SnZrGe2S8 (Pmm2)

This crystal was derived from HfZrTi2O8 (Pmm2; itself made from ZrO2 by substitution) by replacing Ti by Ge, then replacing Hf by Sn, then replacing O by S.

PBE+D3(BJ): plane-wave DFT (VASP), gave the structure

Computing times, on virtual CPUs of a shared server
Method | k-points | One run
PBE+D3(BJ) (VASP) | 7×8×3 | 2.7 min on 4 CPUs
One run is the wall time to compute the 12-atom cell from scratch, at fixed geometry with those k-points, plus any analysis of its bands, orbitals and charges, which differs between methods.

The cell's proportions changed by 25% as it relaxed. A machine-learned potential finds that this structure, once disturbed, distorts and gains at least 63 meV per atom. The formation energy's elemental references include the S8 molecule.

Property | PBE+D3(BJ)
Formation energy (eV/atom) | −0.565
Volume per atom (Å³) | 21.34

The hybrid HSE06@PBE in the program GPAW has no result, as it needs a gap in the underlying bands, and they have none.

The crystal is orthorhombic (Pmm2). Its primitive cell in JSON:
{"lattice_angstrom": [[5.0147, 0.0, 0.0], [0.0, 3.5162, 0.0], [0.0, 0.0, 14.5265]], "species": ["S", "S", "S", "S", "S", "S", "S", "S", "Ge", "Ge", "Zr", "Sn"], "fractional": [[0.0, 0.5, 0.1556], [0.0, 0.5, 0.4331], [0.5, 0.0, 0.3172], [0.5, 0.0, 0.0664], [0.0, 0.5, 0.6835], [0.0, 0.5, 0.9257], [0.5, 0.0, 0.8236], [0.5, 0.0, 0.5958], [0.0, 0.0, 0.0274], [0.5, 0.5, 0.7213], [0.5, 0.5, 0.2031], [0.0, 0.0, 0.5473]]}

Zr has 6 S at 2.42 to 2.65 Å; Sn has 6 S at 2.42 to 2.65 Å; Ge has 6 S at 2.30 to 2.57 Å.